Relaxed structures: CoAl2

In CoAl2, one Al atom in 16 was replaced by Zn, Ge or Pb. All runs used one cell of 24 atoms, in which the atoms and the lattice relaxed.

Zn substituting for Al in CoAl2 (P4/mmm), 1 in 16, relaxed in r2SCAN:
{"group": "Immm", "cell": {"a": 8.153, "b": 8.189, "c": 10.497}, "sites": [["Al", "2a", 0, 0, 0], ["Al", "2b", 0, 0.5, 0.5], ["Al", "2c", 0, 0, 0.5], ["Al", "4i", 0, 0, 0.2502], ["Al", "4j", 0, 0.5, 0.2468], ["Al", "8k", 0.25, 0.25, 0.25], ["Al", "8n", 0.2483, 0.2534, 0], ["Co", "8l", 0, 0.2463, 0.1259], ["Co", "8l", 0, 0.25, 0.3756], ["Zn", "2d", 0, 0.5, 0]]}

Zn substituting for Al in CoAl2 (P4/mmm), 1 in 16, relaxed in PBEsol:
{"group": "Immm", "cell": {"a": 8.134, "b": 8.167, "c": 10.5}, "sites": [["Al", "2a", 0, 0, 0], ["Al", "2b", 0, 0.5, 0.5], ["Al", "2c", 0, 0, 0.5], ["Al", "4i", 0, 0, 0.2502], ["Al", "4j", 0, 0.5, 0.2465], ["Al", "8k", 0.25, 0.25, 0.25], ["Al", "8n", 0.2482, 0.2541, 0], ["Co", "8l", 0, 0.2466, 0.1257], ["Co", "8l", 0, 0.25, 0.3756], ["Zn", "2d", 0, 0.5, 0]]}

Zn substituting for Al in CoAl2 (P4/mmm), 1 in 16, relaxed in HSE06:
{"group": "Immm", "cell": {"a": 8.105, "b": 8.153, "c": 10.478}, "sites": [["Al", "2a", 0, 0, 0], ["Al", "2b", 0, 0.5, 0.5], ["Al", "2c", 0, 0, 0.5], ["Al", "4i", 0, 0, 0.2504], ["Al", "4j", 0, 0.5, 0.2472], ["Al", "8k", 0.25, 0.25, 0.25], ["Al", "8n", 0.2481, 0.2525, 0], ["Co", "8l", 0, 0.2454, 0.1265], ["Co", "8l", 0, 0.2499, 0.3756], ["Zn", "2d", 0, 0.5, 0]]}

Ge substituting for Al in CoAl2 (P4/mmm), 1 in 16, relaxed in r2SCAN:
{"group": "Immm", "cell": {"a": 8.135, "b": 8.177, "c": 10.528}, "sites": [["Al", "2b", 0, 0.5, 0.5], ["Al", "2c", 0, 0, 0.5], ["Al", "2d", 0, 0.5, 0], ["Al", "4i", 0, 0, 0.2507], ["Al", "4j", 0, 0.5, 0.2508], ["Al", "8k", 0.25, 0.25, 0.25], ["Al", "8n", 0.248, 0.2518, 0], ["Co", "8m", 0.2478, 0, 0.1239], ["Co", "8m", 0.2498, 0, 0.3742], ["Ge", "2a", 0, 0, 0]]}

Ge substituting for Al in CoAl2 (P4/mmm), 1 in 16, relaxed in PBEsol:
{"group": "Immm", "cell": {"a": 8.112, "b": 8.156, "c": 10.536}, "sites": [["Al", "2b", 0, 0.5, 0.5], ["Al", "2c", 0, 0, 0.5], ["Al", "2d", 0, 0.5, 0], ["Al", "4i", 0, 0, 0.2506], ["Al", "4j", 0, 0.5, 0.2509], ["Al", "8k", 0.25, 0.25, 0.25], ["Al", "8n", 0.2476, 0.2517, 0], ["Co", "8m", 0.2476, 0, 0.1238], ["Co", "8m", 0.2499, 0, 0.3743], ["Ge", "2a", 0, 0, 0]]}

Ge substituting for Al in CoAl2 (P4/mmm), 1 in 16, relaxed in HSE06:
{"group": "Immm", "cell": {"a": 8.092, "b": 8.132, "c": 10.497}, "sites": [["Al", "2b", 0, 0.5, 0.5], ["Al", "2c", 0, 0, 0.5], ["Al", "2d", 0, 0.5, 0], ["Al", "4i", 0, 0, 0.2506], ["Al", "4j", 0, 0.5, 0.2509], ["Al", "8k", 0.25, 0.25, 0.25], ["Al", "8n", 0.2479, 0.2517, 0], ["Co", "8m", 0.248, 0, 0.1241], ["Co", "8m", 0.2497, 0, 0.374], ["Ge", "2a", 0, 0, 0]]}

Pb substituting for Al in CoAl2 (P4/mmm), 1 in 16, relaxed in r2SCAN:
{"group": "Immm", "cell": {"a": 8.186, "b": 8.298, "c": 10.626}, "sites": [["Al", "2a", 0, 0, 0], ["Al", "2b", 0, 0.5, 0.5], ["Al", "2c", 0, 0, 0.5], ["Al", "4i", 0, 0, 0.2517], ["Al", "4j", 0, 0.5, 0.2589], ["Al", "8k", 0.25, 0.25, 0.25], ["Al", "8n", 0.2469, 0.2648, 0.5], ["Co", "8l", 0, 0.242, 0.1284], ["Co", "8l", 0, 0.2504, 0.375], ["Pb", "2d", 0, 0.5, 0]]}

Pb substituting for Al in CoAl2 (P4/mmm), 1 in 16, relaxed in PBEsol:
{"group": "Immm", "cell": {"a": 8.159, "b": 8.275, "c": 10.628}, "sites": [["Al", "2a", 0, 0, 0], ["Al", "2b", 0, 0.5, 0.5], ["Al", "2c", 0, 0, 0.5], ["Al", "4i", 0, 0, 0.2518], ["Al", "4j", 0, 0.5, 0.2585], ["Al", "8k", 0.25, 0.25, 0.25], ["Al", "8n", 0.2473, 0.2659, 0.5], ["Co", "8l", 0, 0.2423, 0.1284], ["Co", "8l", 0, 0.2502, 0.3752], ["Pb", "2d", 0, 0.5, 0]]}

Pb substituting for Al in CoAl2 (P4/mmm), 1 in 16, relaxed in HSE06:
{"group": "Immm", "cell": {"a": 8.141, "b": 8.257, "c": 10.588}, "sites": [["Al", "2a", 0, 0, 0], ["Al", "2b", 0, 0.5, 0.5], ["Al", "2c", 0, 0, 0.5], ["Al", "4i", 0, 0, 0.2514], ["Al", "4j", 0, 0.5, 0.2588], ["Al", "8k", 0.25, 0.25, 0.25], ["Al", "8n", 0.2468, 0.2631, 0.5], ["Co", "8l", 0, 0.2417, 0.1283], ["Co", "8l", 0, 0.2509, 0.3748], ["Pb", "2d", 0, 0.5, 0]]}
